Relaxed structures: CdSnO3

A uniaxial stress strained CdSnO3 along [0001]. Positive strain is tensile. Indices refer to the conventional cell of the ordered crystal (R-3). The atoms and the rest of the lattice relaxed, so that the only stress is the imposed one.

CdSnO3 (R-3), relaxed in LDA (VASP):
{"group": "R-3", "cell": {"a": 5.45, "c": 14.789}, "sites": [["Cd", "6c", 0, 0, 0.3662], ["O", "18f", 0.0221, 0.3849, 0.4225], ["Sn", "6c", 0, 0, 0.1531]]}

CdSnO3 (R-3), -1.5% uniaxial strain along [0001], relaxed in LDA (VASP):
{"group": "R-3", "cell": {"a": 5.47, "c": 14.567}, "sites": [["Cd", "6c", 0, 0, 0.3677], ["O", "18f", 0.0224, 0.637, 0.422], ["Sn", "6c", 0, 0, 0.1526]]}

CdSnO3 (R-3), +1.5% uniaxial strain along [0001], relaxed in LDA (VASP):
{"group": "R-3", "cell": {"a": 5.43, "c": 15.01}, "sites": [["Cd", "6c", 0, 0, 0.3648], ["O", "18f", 0.0219, 0.6375, 0.423], ["Sn", "6c", 0, 0, 0.1537]]}

CdSnO3 (R-3), +3% uniaxial strain along [0001], relaxed in LDA (VASP):
{"group": "R-3", "cell": {"a": 5.41, "c": 15.232}, "sites": [["Cd", "6c", 0, 0, 0.3636], ["O", "18f", 0.0216, 0.3837, 0.4235], ["Sn", "6c", 0, 0, 0.1542]]}

CdSnO3 (R-3), +3% uniaxial strain along [0001], other dimensions held, relaxed in LDA (VASP):
{"group": "R-3", "cell": {"a": 5.45, "c": 15.232}, "sites": [["Cd", "6c", 0, 0, 0.3642], ["O", "18f", 0.0215, 0.6377, 0.4237], ["Sn", "6c", 0, 0, 0.1543]]}
